Tetragonal Ta2FeB2 from first principles

The starting structure is Materials Project mp-1095076.

VASP relaxed the atoms and the lattice in PBE, with PBE PAW potentials (B, Fe_pv, Ta_pv), a 520 eV cutoff, Gaussian smearing of 0.1 eV and 5×5×8 k-points along the computed cell's own vectors. The spins are collinear and spin–orbit coupling is left out, so no moment has an orbital part. An atom's moment is the part within a sphere round it, so the atoms' moments needn't add up to the cell's. In a test, such moments on V to Ni lay typically 0.2 to 0.4 μB from measured ordered moments. In a test, a search of spin orders like the one below ended with antiparallel spins for three in four known antiferromagnets, and with parallel ones for seven in eight ferromagnets.

Computing times, on virtual CPUs of a shared Intel Xeon server
Method | k-points | Work | Runs | Total CPU time
PBE (VASP) | 5×5×8 | 1 cell of 10 atoms, relaxed | 7 | 95 min
A total includes any relaxation, mostly from another method's geometry, and further runs for band edges, spin states, other properties or references, whose cells and meshes can differ.

The PBE formation energy is against the pure elements, each relaxed by the same method, and has no fitted corrections. In a test on known compounds, such values lay typically 0.05 eV per atom from measured enthalpies, and over 0.18 in one case of ten. It doesn't show whether the crystal is stable against other compounds.

The crystal is tetragonal, P4/mbm (No. 127), with a = 5.884 Å, c = 3.272 Å. These and the sites are of the conventional cell, and the computed one has 10 atoms.

Element | Site | Position | Spin moment in PBE (μB)
B | 4g | 0.3909, 0.1091, 0 | −0.01
Fe | 2a | 0, 0, 0 | 1.64
Ta | 4h | 0.1812, 0.3188, 1/2 | 0.02

Property | Method and value
Net spin moment of the 10-atom cell | PBE gives 3.38 μB
Formation energy | PBE gives −0.682 eV/atom
Volume | PBE gives 11.33 Å³ per atom

In PBE the state given has parallel spins, and no gap or one of under 0.1 eV. Its spins started with sizes of 3 μB on Fe. The crystal was first relaxed from a start with parallel spins, and two other patterns of signs were then tried at that geometry. The first state is the one given. The nearest other had antiparallel spins that cancel, and lay 2 meV per atom of Fe above it. So small a difference leaves the true order open. The relaxation kept the symmetry of the atoms and their starting spins. Any distortions of under 0.02 Å were then averaged out.

The measured lattice constant a is 5.8619 Å (Zheng et al., 2016), while PBE gives 5.884 Å. The measured lattice constant c is 3.2762 Å (Zheng et al., 2016), while PBE gives 3.272 Å.